Relaxed structures: Ge5C

One point defect at a time was put into Ge5C: C vacancy; H interstitial; He interstitial. The perfect cell has 24 atoms. Its lattice was held, and the atoms relaxed.

A neutral C vacancy in Ge5C (P3m1), 24-atom cell, relaxed in r2SCAN (VASP):
{"group": "P3m1", "cell": {"a": 7.561, "c": 9.321}, "sites": [["C", "3d", 0.0192, 0.5096, 0.7643], ["Ge", "1a", 0, 0, 0.8356], ["Ge", "1b", "1/3", "2/3", 0.0824], ["Ge", "1b", "1/3", "2/3", 0.3431], ["Ge", "1c", "2/3", "1/3", 0.4223], ["Ge", "1c", "2/3", "1/3", 0.694], ["Ge", "3d", 0.001, 0.5005, 0.9779], ["Ge", "3d", 0.1658, 0.3316, 0.4426], ["Ge", "3d", 0.1803, 0.3606, 0.7089], ["Ge", "3d", 0.3023, 0.1511, 0.0642], ["Ge", "3d", 0.326, 0.163, 0.3316]]}

A neutral C vacancy in Ge5C (P3m1), 24-atom cell, relaxed in PBEsol (GPAW):
{"group": "P3m1", "cell": {"a": 7.546, "c": 9.356}, "sites": [["C", "3d", 0.3502, 0.1751, 0.765], ["Ge", "1a", 0, 0, 0.4239], ["Ge", "1a", 0, 0, 0.6961], ["Ge", "1b", "1/3", "2/3", 0.8307], ["Ge", "1c", "2/3", "1/3", 0.0808], ["Ge", "1c", "2/3", "1/3", 0.3413], ["Ge", "3d", 0.0025, 0.5012, 0.4448], ["Ge", "3d", 0.1704, 0.3409, 0.3294], ["Ge", "3d", 0.1902, 0.3804, 0.0623], ["Ge", "3d", 0.3295, 0.1647, 0.9791], ["Ge", "3d", 0.5146, 0.0291, 0.7105]]}

A neutral H interstitial in Ge5C (P3m1), 24-atom cell, relaxed in r2SCAN (VASP):
25
Lattice="7.5609 0 0 -3.7804 6.5479 0 0 0 9.3206" pbc="T T T"
Ge 1.934 1.09 0.643
Ge 0.021 4.404 0.643
Ge 5.748 1.136 0.707
Ge 3.771 4.36 0.686
Ge 1.901 1.103 3.104
Ge 5.72 1.12 3.128
Ge 3.743 4.344 3.083
Ge 0.015 4.369 3.104
Ge 3.805 2.179 4.042
Ge -1.915 5.442 3.987
Ge 1.899 5.479 4.042
Ge 0.036 2.204 4.073
Ge -2.506 5.101 6.313
Ge 0.069 2.222 6.54
Ge 3.885 2.257 6.496
Ge 2.007 5.51 6.496
H -0.433 6.298 6.581
C 4.19 0.237 7.105
C 1.974 3.322 7.06
C 5.58 3.317 7.065
C 3.772 6.448 7.065
Ge 1.903 3.281 9.044
Ge 3.884 0.06 9.064
Ge -1.89 3.311 9.061
Ge -3.749 6.529 9.061

A neutral H interstitial in Ge5C (P3m1), 24-atom cell, relaxed in PBEsol (GPAW):
25
Lattice="7.5465 0 0 -3.7732 6.5355 0 0 0 9.356" pbc="T T T"
Ge 1.936 1.091 0.659
Ge 5.74 1.136 0.727
Ge 0.027 4.399 0.659
Ge 3.773 4.357 0.676
Ge 1.9 1.12 3.115
Ge 5.704 1.115 3.147
Ge 0.033 4.354 3.115
Ge 3.765 4.352 3.078
Ge -1.885 5.447 4.015
Ge 0.03 2.196 4.121
Ge 3.8 2.195 4.076
Ge 1.914 5.461 4.076
Ge -2.569 5.052 6.313
Ge 3.87 2.251 6.534
Ge 1.998 5.494 6.534
Ge 0.052 2.208 6.593
H -0.468 6.266 6.601
C 4.164 0.225 7.119
C 1.972 3.317 7.075
C 5.599 3.278 7.079
C 3.752 6.478 7.079
Ge 3.881 0.062 9.082
Ge -1.872 3.3 9.075
Ge 1.902 3.276 9.06
Ge -3.738 6.532 9.075

A neutral He interstitial in Ge5C (P3m1), 24-atom cell, relaxed in r2SCAN (VASP):
{"group": "P3m1", "cell": {"a": 7.561, "c": 9.321}, "sites": [["C", "1c", "2/3", "1/3", 0.7567], ["C", "3d", 0.17, 0.34, 0.7548], ["Ge", "1a", 0, 0, 0.0675], ["Ge", "1a", 0, 0, 0.3279], ["Ge", "1b", "1/3", "2/3", 0.4308], ["Ge", "1b", "1/3", "2/3", 0.6942], ["Ge", "1c", "2/3", "1/3", 0.9708], ["Ge", "3d", 0.0009, 0.5005, 0.07], ["Ge", "3d", 0.0009, 0.5005, 0.3294], ["Ge", "3d", 0.1672, 0.3345, 0.9676], ["Ge", "3d", 0.3354, 0.1677, 0.4285], ["Ge", "3d", 0.3439, 0.172, 0.6937], ["He", "1a", 0, 0, 0.6075]]}

A neutral He interstitial in Ge5C (P3m1), 24-atom cell, relaxed in PBEsol (GPAW):
{"group": "P3m1", "cell": {"a": 7.546, "c": 9.356}, "sites": [["C", "1c", "2/3", "1/3", 0.7554], ["C", "3d", 0.1697, 0.3393, 0.7531], ["Ge", "1a", 0, 0, 0.0681], ["Ge", "1a", 0, 0, 0.3276], ["Ge", "1b", "1/3", "2/3", 0.4328], ["Ge", "1b", "1/3", "2/3", 0.6957], ["Ge", "1c", "2/3", "1/3", 0.9691], ["Ge", "3d", 0.001, 0.5005, 0.0705], ["Ge", "3d", 0.0011, 0.5005, 0.3293], ["Ge", "3d", 0.1672, 0.3345, 0.9656], ["Ge", "3d", 0.3353, 0.1677, 0.4304], ["Ge", "3d", 0.343, 0.1715, 0.6953], ["He", "1a", 0, 0, 0.6061]]}
